Relaxed structures from a DFT study of P on O's site in Ga2O3 (C2/m)

They can include metastable forms and reference structures, such as a clean host or a free molecule. Learned potentials proposed many of the starting structures, and made any amorphous part.

A periodic cell (Ga32O47P, charge +1), relaxed in DD-RSH-CAM:
80
Lattice="7.5168 1.5199 -5.6385 -6.1282 7.5993 -0.0024 4.7396 7.5993 5.6432" pbc="T T T"
O 3.431 6.089 -5.286
Ga 5.358 3.065 -4.577
Ga 5.315 6.063 -4.613
O 7.246 3.043 -4.281
O 1.114 7.595 -4.279
Ga 8.208 4.57 -3.974
Ga 2.086 6.078 -3.995
Ga 2.08 9.119 -3.967
O 5.014 1.501 -3.464
O 4.941 7.569 -3.45
O 5.005 4.56 -3.43
O 2.513 3.018 -2.216
O 2.498 6.068 -2.21
O 8.737 7.546 -2.231
O 2.47 9.107 -2.184
O 2.512 12.149 -2.199
Ga 5.411 4.501 -1.658
Ga 5.28 7.422 -1.675
Ga -0.732 9.085 -1.678
Ga 5.281 10.818 -1.676
Ga -0.704 6.048 -1.64
O 0.295 4.552 -1.362
O 6.397 5.996 -1.377
O 0.248 10.592 -1.367
O 6.41 12.242 -1.417
O 0.238 7.579 -1.326
Ga 8.629 9.13 -1.193
Ga 2.124 7.574 -1.056
Ga 2.125 10.646 -1.05
Ga 2.21 1.529 -1.012
Ga 2.181 4.56 -1.037
Ga 8.32 6.055 -1.019
P 6.427 9.118 -0.787
O 4.056 4.555 -0.379
O -2.052 6.094 -0.361
O -2.055 9.11 -0.366
O 10.301 9.128 -0.39
O 4.113 13.646 -0.366
O 3.959 7.553 -0.343
O 3.964 10.665 -0.346
O 2.03 3.052 0.36
O 1.995 6.075 0.374
O 8.274 7.441 0.431
O -4.097 7.603 0.368
O 1.942 9.107 0.374
O 8.28 10.782 0.409
O 2.007 12.147 0.385
O 6.088 9.118 0.884
Ga 3.895 6.091 1.038
Ga 3.739 9.123 1.004
Ga -2.228 10.669 1.029
Ga 3.924 12.148 1.037
Ga -2.238 7.596 1.057
Ga 3.967 15.144 1.072
O 5.863 12.143 1.336
O -0.305 4.556 1.374
O 5.825 6.096 1.356
O -0.335 10.656 1.36
O -0.352 7.589 1.512
Ga 0.669 6.062 1.661
Ga 6.938 7.498 1.662
Ga 0.609 9.137 1.663
Ga 6.956 10.734 1.66
Ga 0.658 12.16 1.661
O 3.596 4.597 2.19
O 3.691 7.651 2.194
O -2.574 9.153 2.184
O 3.714 10.596 2.183
O 3.653 13.632 2.225
O 1.216 9.185 3.389
O 1.143 12.178 3.425
O 1.104 15.226 3.428
Ga 4.149 7.631 3.966
Ga 4.06 10.645 3.98
Ga -2.091 12.225 3.963
O 5.076 9.152 4.249
O -1.07 13.701 4.267
Ga 0.812 10.67 4.6
Ga 0.821 13.674 4.607
O 2.731 10.675 5.261

A periodic cell (Ga32O47P, net moment 1 μB), relaxed in DD-RSH-CAM:
80
Lattice="7.5168 1.5199 -5.6385 -6.1282 7.5993 -0.0024 4.7396 7.5993 5.6432" pbc="T T T"
O 3.425 6.066 -5.302
Ga 5.352 3.061 -4.57
Ga 5.321 6.053 -4.636
O 7.252 3.044 -4.262
O 1.124 7.589 -4.263
Ga 8.223 4.569 -3.971
Ga 2.098 6.064 -3.992
Ga 2.093 9.116 -3.969
O 5.031 1.503 -3.451
O 4.884 7.536 -3.503
O 5.008 4.558 -3.429
O 2.535 3.04 -2.22
O 2.51 6.074 -2.203
O 8.8 7.526 -2.222
O 2.491 9.108 -2.183
O 2.522 12.147 -2.189
Ga 5.421 4.477 -1.658
Ga 5.232 7.373 -1.721
Ga -0.716 9.079 -1.67
Ga 5.228 10.867 -1.725
Ga -0.696 6.056 -1.644
O 0.288 4.553 -1.364
O 6.388 5.982 -1.387
O 0.268 10.581 -1.358
O 6.389 12.258 -1.423
O 0.26 7.578 -1.33
P 6.439 9.12 -1.205
Ga 2.21 1.531 -1.05
Ga 8.647 9.123 -1.128
Ga 2.182 4.553 -1.049
Ga 8.308 6.068 -1.012
Ga 2.146 7.586 -1.024
Ga 2.148 10.635 -1.018
O 4.07 4.547 -0.378
O -2.043 6.088 -0.369
O -2.05 9.109 -0.379
O 10.329 9.126 -0.359
O 4.107 13.665 -0.355
O 3.981 7.528 -0.343
O 3.984 10.699 -0.346
O 2.024 3.063 0.344
O 1.999 6.064 0.376
O 8.254 7.506 0.419
O -4.097 7.603 0.353
O 2.014 9.109 0.384
O 8.258 10.724 0.405
O 2.005 12.167 0.382
Ga 3.899 6.09 1.045
Ga 3.906 9.125 1.037
Ga -2.211 10.667 1
Ga 3.927 12.155 1.047
Ga -2.234 7.598 1.053
Ga 3.964 15.153 1.075
O 5.863 9.116 1.328
O -0.297 4.56 1.391
O 5.823 6.093 1.365
O -0.31 10.639 1.37
O 5.858 12.146 1.351
O -0.323 7.6 1.462
Ga 6.855 7.583 1.637
Ga 6.864 10.645 1.637
Ga 0.685 6.068 1.682
Ga 0.68 9.133 1.677
Ga 0.663 12.168 1.667
O -2.638 9.182 2.13
O 3.606 4.581 2.185
O 3.622 7.62 2.21
O 3.639 10.636 2.196
O 3.647 13.648 2.225
O 1.278 9.196 3.407
O 1.14 12.17 3.433
O 1.124 15.207 3.425
Ga 4.145 7.637 3.956
Ga 4.041 10.649 3.973
Ga -2.104 12.246 3.966
O 5.06 9.16 4.263
O -1.072 13.71 4.267
Ga 0.789 10.652 4.604
Ga 0.825 13.681 4.592
O 2.728 10.663 5.28

A periodic cell (Ga32O47P, charge -1), relaxed in DD-RSH-CAM:
80
Lattice="7.5168 1.5199 -5.6385 -6.1282 7.5993 -0.0024 4.7396 7.5993 5.6432" pbc="T T T"
O 3.425 6.115 -5.288
Ga 5.314 3.073 -4.577
Ga 5.318 6.071 -4.617
O 7.221 3.034 -4.256
O 1.095 7.586 -4.296
Ga 8.207 4.555 -3.985
Ga 2.064 6.051 -4.016
Ga 2.07 9.107 -3.997
O 5.016 1.505 -3.46
O 4.962 7.569 -3.469
O 5.049 4.584 -3.418
O 8.816 7.482 -2.284
O 2.536 3.042 -2.228
O 2.488 6.067 -2.234
O 2.486 9.1 -2.215
O 2.499 12.143 -2.205
Ga 5.438 4.506 -1.651
Ga 5.364 7.492 -1.68
Ga -0.716 9.086 -1.681
Ga 5.359 10.766 -1.694
Ga -0.686 6.052 -1.645
O 0.296 4.543 -1.369
O 6.413 6.001 -1.381
O 0.269 7.583 -1.353
Ga 8.653 9.127 -1.355
O 0.271 10.587 -1.364
O 6.415 12.26 -1.436
Ga 2.203 1.53 -1.081
Ga 2.194 4.542 -1.076
Ga 2.171 7.58 -1.058
Ga 8.311 6.061 -1.003
Ga 2.171 10.628 -1.047
P 6.528 9.135 -0.86
O 4.07 4.543 -0.389
O -2.029 6.094 -0.364
O 3.991 7.529 -0.358
O -2.048 9.111 -0.384
O 10.257 9.128 -0.409
O 3.994 10.687 -0.366
O 4.106 13.651 -0.375
O 2.006 6.054 0.336
O 2.03 3.048 0.352
O -4.089 7.6 0.365
O 2.025 9.109 0.35
O 2.003 12.141 0.377
O 8.245 7.366 0.493
O 8.258 10.872 0.473
Ga 3.891 6.087 1.028
Ga -2.217 10.659 1.007
Ga 3.913 12.142 1.031
Ga -2.216 7.603 1.057
Ga 3.899 9.12 1.055
Ga 3.922 15.148 1.066
O -0.31 10.659 1.347
O 5.828 12.133 1.337
O -0.291 4.554 1.356
O 5.795 6.09 1.375
O -0.287 7.607 1.417
Ga 0.689 6.058 1.63
Ga 6.809 7.605 1.63
Ga 0.684 9.158 1.623
Ga 6.81 10.602 1.603
O 5.722 9.098 1.74
Ga 0.668 12.184 1.667
O 3.599 4.575 2.172
O 3.535 7.594 2.219
O -2.57 9.164 2.155
O 3.581 10.647 2.201
O 3.677 13.631 2.228
O 1.302 9.247 3.344
O 1.135 12.187 3.435
O 1.137 15.192 3.439
Ga 4.129 7.636 3.947
Ga 4.039 10.643 3.965
Ga -2.106 12.225 3.95
O -1.085 13.708 4.256
O 5.025 9.15 4.357
Ga 0.799 10.666 4.619
Ga 0.823 13.691 4.597
O 2.724 10.694 5.27

A periodic cell (Ga32O47P, net moment 1 μB), relaxed in DD-RSH-CAM:
80
Lattice="7.5168 1.5199 -5.6385 -6.1282 7.5993 -0.0024 4.7396 7.5993 5.6432" pbc="T T T"
O 3.424 6.08 -5.293
Ga 5.339 3.062 -4.571
Ga 5.317 6.056 -4.628
O 7.241 3.042 -4.265
O 1.112 7.59 -4.269
Ga 8.215 4.565 -3.971
Ga 2.087 6.066 -3.994
Ga 2.083 9.115 -3.972
O 5.022 1.502 -3.451
O 4.903 7.544 -3.49
O 5.012 4.561 -3.424
O 2.533 3.04 -2.215
O 2.505 6.074 -2.207
O 8.797 7.52 -2.234
O 2.487 9.106 -2.187
O 2.513 12.145 -2.191
Ga 5.421 4.48 -1.653
Ga 5.253 7.387 -1.708
Ga -0.72 9.079 -1.67
Ga 5.251 10.853 -1.712
Ga -0.697 6.055 -1.641
O 0.289 4.553 -1.36
O 6.392 5.981 -1.382
O 0.266 10.58 -1.358
O 6.396 12.26 -1.421
O 0.259 7.578 -1.332
Ga 8.661 9.125 -1.187
P 6.451 9.12 -1.132
Ga 2.21 1.532 -1.044
Ga 2.183 4.553 -1.047
Ga 8.309 6.064 -1.005
Ga 2.147 7.584 -1.031
Ga 2.149 10.634 -1.024
O 4.067 4.546 -0.376
O -2.043 6.089 -0.364
O -2.051 9.11 -0.375
O 10.315 9.13 -0.371
O 4.106 13.66 -0.358
O 3.979 7.526 -0.345
O 3.983 10.696 -0.348
O 2.025 3.059 0.351
O 2 6.063 0.37
O 8.251 7.471 0.435
O -4.097 7.605 0.361
O 2.015 9.107 0.38
O 8.255 10.758 0.419
O 2.005 12.158 0.386
Ga 3.9 6.09 1.045
Ga 3.898 9.124 1.04
Ga -2.215 10.668 1.008
Ga 3.924 12.151 1.046
Ga -2.232 7.599 1.057
Ga 3.95 15.149 1.077
O 5.865 9.116 1.337
O -0.3 4.558 1.384
O 5.819 6.091 1.371
O -0.313 10.643 1.367
O 5.852 12.146 1.351
O -0.32 7.6 1.456
Ga 6.855 7.579 1.645
Ga 6.864 10.65 1.643
Ga 0.682 6.065 1.669
Ga 0.674 9.137 1.662
Ga 0.663 12.168 1.671
O -2.618 9.177 2.143
O 3.603 4.583 2.188
O 3.62 7.62 2.213
O 3.64 10.632 2.199
O 3.649 13.643 2.229
O 1.276 9.204 3.393
O 1.14 12.173 3.436
O 1.122 15.207 3.433
Ga 4.148 7.637 3.96
Ga 4.042 10.649 3.976
Ga -2.103 12.243 3.967
O 5.06 9.159 4.27
O -1.072 13.709 4.27
Ga 0.793 10.656 4.612
Ga 0.825 13.681 4.599
O 2.726 10.67 5.278

A periodic cell (Ga32O47P, charge +4, atomic moments summing to 0.7 μB), relaxed in r2SCAN:
80
Lattice="7.5168 1.5199 -5.6385 -6.1282 7.5993 -0.0024 4.7396 7.5993 5.6432" pbc="T T T"
O 3.447 6.014 -5.304
Ga 5.369 2.996 -4.596
Ga 5.285 5.999 -4.621
O 7.25 2.982 -4.298
O 1.169 7.599 -4.21
Ga 8.206 4.511 -3.966
Ga 2.199 6.119 -3.929
Ga 2.16 9.116 -3.905
O 4.915 1.469 -3.52
O 4.889 4.47 -3.454
O 4.944 7.568 -3.494
O 8.645 7.439 -2.378
O 2.847 6.206 -2.15
O 2.516 12.148 -2.202
O 2.654 3.09 -2.116
O 2.633 9.089 -2.137
Ga 4.752 7.12 -1.772
Ga 5.387 4.43 -1.652
Ga -0.752 6.054 -1.718
Ga -0.77 9.073 -1.718
Ga 5.437 10.551 -1.592
Ga 5.392 13.653 -1.61
O 0.34 4.588 -1.417
O 6.25 6.063 -1.41
O 0.251 7.568 -1.416
O 0.29 10.55 -1.414
O 6.406 12.132 -1.344
Ga 8.191 6.054 -1.124
Ga 2.189 10.648 -1.064
Ga 2.232 4.586 -0.956
Ga 2.074 7.649 -0.958
Ga 2.279 1.564 -0.939
O 10.35 9.101 -0.398
O 3.984 13.787 -0.359
O 4.082 4.601 -0.3
O -2.01 6.038 -0.347
O -2.002 9.122 -0.312
P 7.203 9.219 -0.307
O 4.06 10.666 -0.311
O 4.037 7.649 -0.157
O 7.82 7.797 0.244
O 1.985 6.103 0.349
O 1.974 12.225 0.329
O 2.052 3.048 0.413
O -4.079 7.606 0.38
O 1.959 9.152 0.367
O 7.939 10.488 0.396
Ga 3.87 12.209 1.03
Ga 4.063 15.183 1.04
Ga 3.853 6.076 1.141
Ga -2.221 7.596 1.056
Ga 3.776 9.174 1.068
O 6.015 9.166 1.133
Ga -2.248 10.668 1.137
O -0.364 4.439 1.284
O -0.338 7.588 1.426
O -0.371 10.747 1.35
O 5.81 12.287 1.438
Ga 0.535 5.988 1.514
O 5.749 6.135 1.484
Ga 0.516 9.197 1.522
Ga 0.665 12.218 1.659
Ga 6.806 7.554 1.835
Ga 6.71 10.787 1.885
O 3.69 10.66 2.217
O 3.46 13.734 2.16
O 3.506 4.583 2.272
O -2.517 9.081 2.27
O 3.409 7.634 2.446
O 1.172 9.283 3.252
O 1.248 12.198 3.399
O 1.201 15.232 3.529
Ga 1.715 7.593 3.717
Ga 4.042 10.666 4.025
Ga 4.37 7.598 4.104
O 5.167 9.206 4.188
O -1.006 13.587 4.321
Ga 0.792 10.712 4.487
Ga 0.886 13.655 4.643
O 2.633 10.501 5.253
